Relaxed structures: GeC7

One point defect at a time was put into GeC7: C vacancy (next to 3 C and 1 Ge); Ge-on-C antisite (next to 3 C and 1 Ge); C-on-Ge antisite. The perfect cell has 64 atoms. Its lattice was held, and the atoms relaxed.

A neutral C vacancy (next to 3 C and 1 Ge) in GeC7 (P-43m), 64-atom cell, spin-polarized, relaxed in r2SCAN (VASP):
{"group": "R3m", "cell": {"a": 10.899, "c": 13.348}, "sites": [["C", "3a", 0, 0, 0.51], ["C", "9b", 0, 0.5, 0.5086], ["C", "9b", 0.0758, 0.1517, 0.6657], ["C", "9b", 0.0762, 0.1524, 0.1551], ["C", "9b", 0.0828, 0.1657, 0.5421], ["C", "9b", 0.0932, 0.1864, 0.0334], ["C", "9b", 0.161, 0.0805, 0.7127], ["C", "9b", 0.1663, 0.0832, 0.2031], ["C", "9b", 0.1671, 0.3341, 0.3445], ["C", "9b", 0.1731, 0.0866, 0.8387], ["C", "9b", 0.1786, 0.0893, 0.3268], ["C", "18c", 0.0006, 0.2509, 0.8751], ["C", "18c", 0.0035, 0.2501, 0.3741], ["C", "18c", 0.0144, 0.2566, 0.4954], ["C", "18c", 0.0164, 0.2637, 0.995], ["Ge", "3a", 0, 0, 0.374], ["Ge", "3a", 0, 0, 0.9322], ["Ge", "9b", 0.0005, 0.5003, 0.8741], ["Ge", "9b", 0.1675, 0.335, 0.7067]]}

A neutral C vacancy (next to 3 C and 1 Ge) in GeC7 (P-43m), 64-atom cell, spin-polarized, relaxed in PBE (GPAW) (doubtful):
{"group": "R3m", "cell": {"a": 10.945, "c": 13.405}, "sites": [["C", "3a", 0, 0, 0.5109], ["C", "9b", 0.0001, 0.5001, 0.5092], ["C", "9b", 0.0753, 0.1506, 0.6656], ["C", "9b", 0.0757, 0.1514, 0.1543], ["C", "9b", 0.0828, 0.1656, 0.5423], ["C", "9b", 0.0938, 0.1875, 0.0338], ["C", "9b", 0.1608, 0.0804, 0.7129], ["C", "9b", 0.1665, 0.0833, 0.203], ["C", "9b", 0.1671, 0.3342, 0.3454], ["C", "9b", 0.1734, 0.0867, 0.8384], ["C", "9b", 0.1797, 0.0898, 0.3264], ["C", "18c", 0.0007, 0.2508, 0.8751], ["C", "18c", 0.0036, 0.2502, 0.3742], ["C", "18c", 0.0155, 0.2573, 0.4952], ["C", "18c", 0.0176, 0.2644, 0.9948], ["Ge", "3a", 0, 0, 0.3742], ["Ge", "3a", 0, 0, 0.9317], ["Ge", "9b", 0.0005, 0.5002, 0.8743], ["Ge", "9b", 0.1676, 0.3353, 0.7065]]}

A neutral Ge-on-C antisite (next to 3 C and 1 Ge) in GeC7 (P-43m), 64-atom cell, relaxed in r2SCAN (VASP):
{"group": "R3m", "cell": {"a": 10.899, "c": 13.348}, "sites": [["C", "3a", 0, 0, 0.5106], ["C", "9b", 0.001, 0.5005, 0.0104], ["C", "9b", 0.077, 0.1541, 0.6628], ["C", "9b", 0.0782, 0.1563, 0.1669], ["C", "9b", 0.0835, 0.167, 0.5418], ["C", "9b", 0.0966, 0.1931, 0.0438], ["C", "9b", 0.1669, 0.0834, 0.2088], ["C", "9b", 0.1669, 0.3338, 0.8435], ["C", "9b", 0.1698, 0.0849, 0.7076], ["C", "9b", 0.1793, 0.0896, 0.3295], ["C", "9b", 0.1836, 0.0918, 0.8277], ["C", "18c", 0.0004, 0.2516, 0.8747], ["C", "18c", 0.0037, 0.2506, 0.3746], ["C", "18c", 0.0141, 0.2568, 0.4962], ["C", "18c", 0.0164, 0.2646, 0.9979], ["Ge", "3a", 0, 0, 0.0141], ["Ge", "3a", 0, 0, 0.3753], ["Ge", "3a", 0, 0, 0.8598], ["Ge", "9b", 0.1674, 0.3349, 0.708], ["Ge", "9b", 0.168, 0.3361, 0.2093]]}

A neutral Ge-on-C antisite (next to 3 C and 1 Ge) in GeC7 (P-43m), 64-atom cell, relaxed in PBE (GPAW):
{"group": "R3m", "cell": {"a": 10.945, "c": 13.405}, "sites": [["C", "3a", 0, 0, 0.5115], ["C", "9b", 0.001, 0.5005, 0.0113], ["C", "9b", 0.0765, 0.153, 0.6627], ["C", "9b", 0.0776, 0.1553, 0.1665], ["C", "9b", 0.0835, 0.167, 0.5419], ["C", "9b", 0.0975, 0.195, 0.0437], ["C", "9b", 0.1668, 0.0834, 0.2086], ["C", "9b", 0.1669, 0.3338, 0.8442], ["C", "9b", 0.1699, 0.0849, 0.7078], ["C", "9b", 0.1802, 0.0901, 0.3291], ["C", "9b", 0.185, 0.0925, 0.8277], ["C", "18c", 0.0004, 0.2517, 0.8747], ["C", "18c", 0.0039, 0.2506, 0.3746], ["C", "18c", 0.0152, 0.2573, 0.4959], ["C", "18c", 0.0177, 0.2656, 0.9976], ["Ge", "3a", 0, 0, 0.0146], ["Ge", "3a", 0, 0, 0.3753], ["Ge", "3a", 0, 0, 0.8598], ["Ge", "9b", 0.1676, 0.3352, 0.7079], ["Ge", "9b", 0.1681, 0.3362, 0.2093]]}

A neutral C-on-Ge antisite in GeC7 (P-43m), 64-atom cell, relaxed in r2SCAN (VASP):
{"group": "P-43m", "cell": {"a": 7.707}, "sites": [["C", "1a", 0, 0, 0], ["C", "4e", 0.1182, 0.1182, 0.8818], ["C", "4e", 0.3647, 0.3647, 0.3647], ["C", "12i", 0.0044, 0.2451, 0.2451], ["C", "12i", 0.1342, 0.3618, 0.6382], ["C", "12i", 0.1352, 0.1352, 0.3634], ["C", "12i", 0.2493, 0.2493, 0.5009], ["Ge", "1b", 0.5, 0.5, 0.5], ["Ge", "3c", 0, 0.5, 0.5], ["Ge", "3d", 0, 0, 0.5]]}

A neutral C-on-Ge antisite in GeC7 (P-43m), 64-atom cell, relaxed in PBE (GPAW):
{"group": "P-43m", "cell": {"a": 7.739}, "sites": [["C", "1a", 0, 0, 0], ["C", "4e", 0.118, 0.118, 0.882], ["C", "4e", 0.3639, 0.3639, 0.3639], ["C", "12i", 0.0046, 0.2449, 0.2449], ["C", "12i", 0.1349, 0.3609, 0.6391], ["C", "12i", 0.136, 0.136, 0.3626], ["C", "12i", 0.2492, 0.2492, 0.501], ["Ge", "1b", 0.5, 0.5, 0.5], ["Ge", "3c", 0, 0.5, 0.5], ["Ge", "3d", 0, 0, 0.5]]}
